PtCo3Al (Imm2)

This crystal was derived from PtCu3Al (Imm2; itself made from Cu by substitution) by replacing Cu by Co.

PBEsol: plane-wave DFT (our DFT code), gave the structure
optPBE-vdW: plane-wave DFT (VASP), relaxed for itself

Computing times, on virtual CPUs of a shared AMD EPYC server
Method | k-points | One run
PBEsol (our DFT code) | 13×13×13 | 2.4 min on 1 CPU
optPBE-vdW (VASP) | 13×13×13 | not given
PBEsol+DMFT (w2dynamics) | 14×14×14 | not given
One run is the wall time to compute the 5-atom cell from scratch, at fixed geometry with those k-points, plus any analysis of its bands, orbitals and charges, which differs between methods. DMFT's k-points and times are for primitive cells, which can have fewer atoms, and one run covers its bands and all the iterations of its loop.

optPBE-vdW is a nonlocal van der Waals functional whose exchange was fitted to molecular dimers. The density of states is a broadened average over interpolated bands, and can be 20% or more from the value at the Fermi level itself. Bulk PtCo3Al was computed with parallel spins. At its relaxed geometry under PBEsol, the lower of two antiparallel starts ends within 15 meV per magnetic atom, so the true order is left open.

The crystal is orthorhombic (Imm2). Its primitive cell in POSCAR format:
PtCo3Al
1.0
0 2.6822 0
0 0 3.3367
6.6851 -1.3411 -1.6683
Al Co Pt
1 3 1
Direct
0.0084 0.0084 0.0167
0.6077 0.6077 0.2154
0.2016 0.2016 0.4032
0.7827 0.7827 0.5655
0.3996 0.3996 0.7991

At 0 K, PBEsol finds no imaginary vibration at the zone centre.

Formation energy (eV/atom): PBEsol gives −0.270, optPBE-vdW gives −0.278
Spin moment per atom (μB): PBEsol gives 0.89, optPBE-vdW gives 0.90
Volume per atom (Å³): PBEsol gives 11.97, optPBE-vdW gives 12.53
Bulk modulus (GPa): PBEsol gives 213
Density of states at E_F (states/eV per atom): PBEsol gives 0.88, optPBE-vdW gives 0.89
Shear modulus (GPa): PBEsol gives 85
Debye temperature from elasticity (K): PBEsol gives 405
Highest phonon at Γ (cm⁻¹): PBEsol gives 318

It has no band gap in PBEsol, and the states at the Fermi level are mainly Co d. The force field EAM disagrees on the shear modulus, giving 48 GPa. r2SCAN in our DFT code has no result, as it relaxes the crystal to another structure. The hybrid HSE06 in our DFT code has no result, as it relaxes the crystal to another structure. Dynamical mean-field theory (PBEsol+DMFT in w2dynamics; U = 7.3 eV and J = 0.88 eV on Co d) describes the paramagnet at 600 K. Such results depend on U and J. The paramagnet is a Fermi liquid. It has a mass enhancement of 2.4 and unscreened d moments of up to 0.9 μB.